Orthorhombic ScVSi2 from first principles

The starting structure is that of TiSi (Pnma), with Ti replaced by equal parts of Sc and V in one ordered arrangement.

Method
GPAW relaxed the cell in PBE, with GPAW's PBE PAW data sets, plane waves to 500 eV, Gaussian smearing of 0.02 eV. A copy was also relaxed with the machine-learned potential PET-OMAD-S.

Computing times, on virtual CPUs of a shared server
Method | k-points | One run
PBE (GPAW) | 7×4×5 | 9 min on 4 CPUs
rSCAN (VASP) | 7×4×5 | not given
PET-OMAD-S | n/a | under 1 s on 1 CPU
One run is the wall time to compute the 8-atom cell from scratch, at fixed geometry with those k-points, plus any analysis of its bands, orbitals and charges, which differs between methods.

Structure
data_ScVSi2
_symmetry_space_group_name_H-M 'Pmn21'
_symmetry_Int_Tables_number 31
_cell_length_a 3.627
_cell_length_b 6.76
_cell_length_c 5.059
_cell_angle_alpha 90
_cell_angle_beta 90
_cell_angle_gamma 90
loop_
_atom_site_label
_atom_site_fract_x
_atom_site_fract_y
_atom_site_fract_z
Si1 0 0.2315 0.1444
Si2 0 0.6857 0.3522
Sc1 0 0.0755 0.6275
V1 0 0.5677 0.8759

Sc has 7 Si at 2.66 to 2.98 Å; V has 7 Si at 2.50 to 2.77 Å.

Properties
Method | Formation energy (eV/atom) | Volume per atom (Å³) | Bulk modulus (GPa)
PBE | −0.605 | 15.50 | n/a
PET-OMAD-S | −0.664 | 14.99 | 134

It has no band gap in PBE.

Stability
At 0 K, PET-OMAD-S finds no imaginary vibration in a supercell of 64 atoms.